Relaxed structures: GaAlSb2

In GaAlSb2, every Sb atom was replaced by N, P or As. Each began in the structure of GaAlSb2, and the atoms and the lattice relaxed within its symmetry.

GaAlSb2 (R3m), relaxed in HSE06 (our DFT code):
{"group": "R3m", "cell": {"a": 4.352, "c": 42.645}, "sites": [["Al", "3a", 0, 0, 0.7502], ["Al", "3a", 0, 0, 0.9999], ["Ga", "3a", 0, 0, 0.2498], ["Ga", "3a", 0, 0, 0.5002], ["Sb", "3a", 0, 0, 0.1875], ["Sb", "3a", 0, 0, 0.4377], ["Sb", "3a", 0, 0, 0.6875], ["Sb", "3a", 0, 0, 0.9372]]}

GaAlSb2 (R3m), relaxed in optB88-vdW (VASP):
{"group": "R3m", "cell": {"a": 4.394, "c": 43.0}, "sites": [["Al", "3a", 0, 0, 0.7502], ["Al", "3a", 0, 0, 0.9999], ["Ga", "3a", 0, 0, 0.2498], ["Ga", "3a", 0, 0, 0.5002], ["Sb", "3a", 0, 0, 0.1875], ["Sb", "3a", 0, 0, 0.4376], ["Sb", "3a", 0, 0, 0.6875], ["Sb", "3a", 0, 0, 0.9373]]}

GaAlSb2 (R3m), relaxed in r2SCAN+rVV10+SOC (our DFT code):
{"group": "R3m", "cell": {"a": 4.337, "c": 42.465}, "sites": [["Al", "3a", 0, 0, 0.7503], ["Al", "3a", 0, 0, 0.9998], ["Ga", "3a", 0, 0, 0.2497], ["Ga", "3a", 0, 0, 0.5003], ["Sb", "3a", 0, 0, 0.1875], ["Sb", "3a", 0, 0, 0.4379], ["Sb", "3a", 0, 0, 0.6875], ["Sb", "3a", 0, 0, 0.937]]}

GaAlSb2 (R3m), relaxed in SCAN+rVV10 (VASP):
{"group": "R3m", "cell": {"a": 4.339, "c": 42.474}, "sites": [["Al", "3a", 0, 0, 0.0002], ["Al", "3a", 0, 0, 0.2496], ["Ga", "3a", 0, 0, 0.4997], ["Ga", "3a", 0, 0, 0.7503], ["Sb", "3a", 0, 0, 0.063], ["Sb", "3a", 0, 0, 0.3125], ["Sb", "3a", 0, 0, 0.5621], ["Sb", "3a", 0, 0, 0.8125]]}

GaAlSb2 (R3m), relaxed in HSE12s (our DFT code):
{"group": "R3m", "cell": {"a": 4.35, "c": 42.612}, "sites": [["Al", "3a", 0, 0, 0.7502], ["Al", "3a", 0, 0, 0.9999], ["Ga", "3a", 0, 0, 0.2498], ["Ga", "3a", 0, 0, 0.5002], ["Sb", "3a", 0, 0, 0.1875], ["Sb", "3a", 0, 0, 0.4377], ["Sb", "3a", 0, 0, 0.6875], ["Sb", "3a", 0, 0, 0.9372]]}

GaAlN2 (R3m), relaxed in HSE06 (our DFT code):
{"group": "R3m", "cell": {"a": 3.134, "c": 30.713}, "sites": [["Al", "3a", 0, 0, 0.2509], ["Al", "3a", 0, 0, 0.9991], ["Ga", "3a", 0, 0, 0.5009], ["Ga", "3a", 0, 0, 0.7491], ["N", "3a", 0, 0, 0.0604], ["N", "3a", 0, 0, 0.3125], ["N", "3a", 0, 0, 0.5646], ["N", "3a", 0, 0, 0.8124]]}

GaAlN2 (R3m), relaxed in r2SCAN+rVV10+SOC (our DFT code):
{"group": "R3m", "cell": {"a": 3.13, "c": 30.682}, "sites": [["Al", "3a", 0, 0, 0.0009], ["Al", "3a", 0, 0, 0.7492], ["Ga", "3a", 0, 0, 0.2508], ["Ga", "3a", 0, 0, 0.4991], ["N", "3a", 0, 0, 0.1876], ["N", "3a", 0, 0, 0.4354], ["N", "3a", 0, 0, 0.6875], ["N", "3a", 0, 0, 0.9396]]}

GaAlN2 (R3m), relaxed in SCAN+rVV10 (VASP):
{"group": "R3m", "cell": {"a": 3.13, "c": 30.693}, "sites": [["Al", "3a", 0, 0, 0.0008], ["Al", "3a", 0, 0, 0.7493], ["Ga", "3a", 0, 0, 0.2508], ["Ga", "3a", 0, 0, 0.4991], ["N", "3a", 0, 0, 0.1876], ["N", "3a", 0, 0, 0.4353], ["N", "3a", 0, 0, 0.6876], ["N", "3a", 0, 0, 0.9396]]}

GaAlN2 (R3m), relaxed in HSE12s (our DFT code):
{"group": "R3m", "cell": {"a": 3.122, "c": 30.596}, "sites": [["Al", "3a", 0, 0, 0.2509], ["Al", "3a", 0, 0, 0.9992], ["Ga", "3a", 0, 0, 0.5009], ["Ga", "3a", 0, 0, 0.7491], ["N", "3a", 0, 0, 0.0604], ["N", "3a", 0, 0, 0.3125], ["N", "3a", 0, 0, 0.5646], ["N", "3a", 0, 0, 0.8124]]}

GaAlP2 (R3m), relaxed in HSE06 (our DFT code):
{"group": "R3m", "cell": {"a": 3.868, "c": 37.9}, "sites": [["Al", "3a", 0, 0, 0], ["Al", "3a", 0, 0, 0.2499], ["Ga", "3a", 0, 0, 0.4999], ["Ga", "3a", 0, 0, 0.7501], ["P", "3a", 0, 0, 0.0625], ["P", "3a", 0, 0, 0.3125], ["P", "3a", 0, 0, 0.5625], ["P", "3a", 0, 0, 0.8125]]}

GaAlP2 (R3m), relaxed in r2SCAN+rVV10+SOC (our DFT code):
{"group": "R3m", "cell": {"a": 3.856, "c": 37.778}, "sites": [["Al", "3a", 0, 0, 0.7502], ["Al", "3a", 0, 0, 0.9998], ["Ga", "3a", 0, 0, 0.2498], ["Ga", "3a", 0, 0, 0.5002], ["P", "3a", 0, 0, 0.1875], ["P", "3a", 0, 0, 0.4377], ["P", "3a", 0, 0, 0.6875], ["P", "3a", 0, 0, 0.9373]]}

GaAlP2 (R3m), relaxed in SCAN+rVV10 (VASP):
{"group": "R3m", "cell": {"a": 3.854, "c": 37.77}, "sites": [["Al", "3a", 0, 0, 0.0001], ["Al", "3a", 0, 0, 0.2498], ["Ga", "3a", 0, 0, 0.5], ["Ga", "3a", 0, 0, 0.7502], ["P", "3a", 0, 0, 0.0626], ["P", "3a", 0, 0, 0.3124], ["P", "3a", 0, 0, 0.5624], ["P", "3a", 0, 0, 0.8125]]}

GaAlP2 (R3m), relaxed in HSE12s (our DFT code):
{"group": "R3m", "cell": {"a": 3.865, "c": 37.86}, "sites": [["Al", "3a", 0, 0, 0.7501], ["Al", "3a", 0, 0, 0], ["Ga", "3a", 0, 0, 0.2499], ["Ga", "3a", 0, 0, 0.5001], ["P", "3a", 0, 0, 0.1875], ["P", "3a", 0, 0, 0.4375], ["P", "3a", 0, 0, 0.6875], ["P", "3a", 0, 0, 0.9375]]}

GaAlAs2 (R3m), relaxed in HSE06 (our DFT code):
{"group": "R3m", "cell": {"a": 4.019, "c": 39.368}, "sites": [["Al", "3a", 0, 0, 0.2499], ["Al", "3a", 0, 0, 0.9999], ["As", "3a", 0, 0, 0.0624], ["As", "3a", 0, 0, 0.3125], ["As", "3a", 0, 0, 0.5626], ["As", "3a", 0, 0, 0.8125], ["Ga", "3a", 0, 0, 0.5], ["Ga", "3a", 0, 0, 0.7501]]}

GaAlAs2 (R3m), relaxed in optB88-vdW (VASP):
{"group": "R3m", "cell": {"a": 4.054, "c": 39.696}, "sites": [["Al", "3a", 0, 0, 0.25], ["Al", "3a", 0, 0, 0.9998], ["As", "3a", 0, 0, 0.0623], ["As", "3a", 0, 0, 0.3125], ["As", "3a", 0, 0, 0.5628], ["As", "3a", 0, 0, 0.8125], ["Ga", "3a", 0, 0, 0.5001], ["Ga", "3a", 0, 0, 0.75]]}

GaAlAs2 (R3m), relaxed in r2SCAN+rVV10+SOC (our DFT code):
{"group": "R3m", "cell": {"a": 4.0, "c": 39.176}, "sites": [["Al", "3a", 0, 0, 0.7502], ["Al", "3a", 0, 0, 0], ["As", "3a", 0, 0, 0.1875], ["As", "3a", 0, 0, 0.4375], ["As", "3a", 0, 0, 0.6875], ["As", "3a", 0, 0, 0.9374], ["Ga", "3a", 0, 0, 0.2498], ["Ga", "3a", 0, 0, 0.5001]]}

GaAlAs2 (R3m), relaxed in SCAN+rVV10 (VASP):
{"group": "R3m", "cell": {"a": 4.001, "c": 39.209}, "sites": [["Al", "3a", 0, 0, 0], ["Al", "3a", 0, 0, 0.7502], ["As", "3a", 0, 0, 0.1875], ["As", "3a", 0, 0, 0.4375], ["As", "3a", 0, 0, 0.6875], ["As", "3a", 0, 0, 0.9375], ["Ga", "3a", 0, 0, 0.2498], ["Ga", "3a", 0, 0, 0.5]]}

GaAlAs2 (R3m), relaxed in HSE12s (our DFT code):
{"group": "R3m", "cell": {"a": 4.015, "c": 39.323}, "sites": [["Al", "3a", 0, 0, 0.0001], ["Al", "3a", 0, 0, 0.7501], ["As", "3a", 0, 0, 0.1875], ["As", "3a", 0, 0, 0.4374], ["As", "3a", 0, 0, 0.6875], ["As", "3a", 0, 0, 0.9376], ["Ga", "3a", 0, 0, 0.2499], ["Ga", "3a", 0, 0, 0.5]]}
